Relaxed structures: Y2Zr3Al3

Biaxial strain was applied to Y2Zr3Al3 in the (010) plane. Positive strain is tensile. Indices refer to the conventional cell of the ordered crystal (Amm2). The atoms and the rest of the lattice relaxed, so that the only stress is the imposed one.

Y2Zr3Al3 (Amm2), -2% biaxial strain in the (010) plane, relaxed in PBE (VASP):
{"group": "Amm2", "cell": {"a": 4.907, "b": 6.683, "c": 10.848}, "sites": [["Al", "2a", 0, 0, 0.832], ["Al", "4e", 0.5, 0.2077, 0.914], ["Y", "2a", 0, 0, 0.357], ["Y", "2b", 0.5, 0, 0.6443], ["Zr", "2b", 0.5, 0, 0.1723], ["Zr", "4d", 0, 0.2096, 0.0832]]}

Y2Zr3Al3 (Amm2), -1% biaxial strain in the (010) plane, relaxed in PBE (VASP):
{"group": "Amm2", "cell": {"a": 4.957, "b": 6.597, "c": 10.959}, "sites": [["Al", "2a", 0, 0, 0.8326], ["Al", "4e", 0.5, 0.2122, 0.9163], ["Y", "2a", 0, 0, 0.3531], ["Y", "2b", 0.5, 0, 0.6487], ["Zr", "2b", 0.5, 0, 0.1705], ["Zr", "4d", 0, 0.2121, 0.0812]]}

Y2Zr3Al3 (Amm2), +1% biaxial strain in the (010) plane, relaxed in PBE (VASP):
{"group": "Amm2", "cell": {"a": 5.057, "b": 6.427, "c": 11.18}, "sites": [["Al", "2a", 0, 0, 0.8346], ["Al", "4e", 0.5, 0.2248, 0.9216], ["Y", "2a", 0, 0, 0.3439], ["Y", "2b", 0.5, 0, 0.6583], ["Zr", "2b", 0.5, 0, 0.1667], ["Zr", "4d", 0, 0.2182, 0.0767]]}

Y2Zr3Al3 (Amm2), +2% biaxial strain in the (010) plane, relaxed in PBE (VASP):
{"group": "Amm2", "cell": {"a": 5.107, "b": 6.357, "c": 11.291}, "sites": [["Al", "2a", 0, 0, 0.8359], ["Al", "4e", 0.5, 0.2315, 0.9237], ["Y", "2a", 0, 0, 0.3397], ["Y", "2b", 0.5, 0, 0.6625], ["Zr", "2b", 0.5, 0, 0.1649], ["Zr", "4d", 0, 0.2212, 0.0748]]}

Y2Zr3Al3 (Amm2), +2% biaxial strain in the (010) plane, other dimensions held, relaxed in PBE (VASP):
{"group": "Amm2", "cell": {"a": 5.107, "b": 6.511, "c": 11.291}, "sites": [["Al", "2a", 0, 0, 0.8351], ["Al", "4e", 0.5, 0.2242, 0.9223], ["Y", "2a", 0, 0, 0.3435], ["Y", "2b", 0.5, 0, 0.6583], ["Zr", "2b", 0.5, 0, 0.1659], ["Zr", "4d", 0, 0.2168, 0.0763]]}
